Orthorhombic Nb2Mo3Co3 from first principles

The starting structure is that of NbCo3 (P6_3/mmc), with 1/2 of the Co replaced by Mo in one ordered arrangement.

How was it computed?
Structure relaxed by PBE in the program VASP. Also run on that structure: r2SCAN (Quantum ESPRESSO). Relaxed separately: the machine-learned potential PET-OMat-S.

Computing times, on virtual CPUs of a shared server
Method | k-points | One run
PBE (VASP) | 8×8×8 | not given
r2SCAN (Quantum ESPRESSO) | 8×8×8 | 11 min on 16 CPUs
PET-OMat-S | n/a | under 1 s on 1 CPU
One run is the wall time to compute the 8-atom cell from scratch, at fixed geometry with those k-points, plus any analysis of its bands, orbitals and charges, which differs between methods.

A machine-learned potential finds that this structure, once disturbed, distorts and gains at least 84 meV per atom. The density of states is a broadened average over interpolated bands, and can be 20% or more from the value at the Fermi level itself. The properties listed below are for a state with no moment on Co.

Where are the atoms?
The crystal is orthorhombic (Amm2). Its primitive cell in JSON:
{"lattice_angstrom": [[4.3861, 0.0, 0.0], [0.0, 2.6026, 5.0816], [0.0, -2.6026, 5.0816]], "species": ["Co", "Co", "Co", "Nb", "Nb", "Mo", "Mo", "Mo"], "fractional": [[0.0, 0.8379, 0.8379], [0.5, 0.1725, 0.6766], [0.5, 0.6766, 0.1725], [0.5, 0.7045, 0.7045], [0.0, 0.3176, 0.3176], [0.0, 0.3167, 0.806], [0.5, 0.1682, 0.1682], [0.0, 0.806, 0.3167]]}

What does the calculation predict?
Property | Method and value
Formation energy (eV/atom) | PBE gives 0.171, PET-OMat-S gives 0.177
Volume per atom (Å³) | PBE gives 14.50, PET-OMat-S gives 14.57
Density of states at E_F (states/eV per atom) | PBE gives 1.28, r2SCAN gives 1.17

It has no band gap in PBE, and the states at the Fermi level are mainly Co d and Mo d.

What is known of its stability?
At 0 K, PET-OMat-S finds it unstable, with imaginary vibration at the zone centre (down to 66i cm⁻¹). In PBE it is unstable against its elements.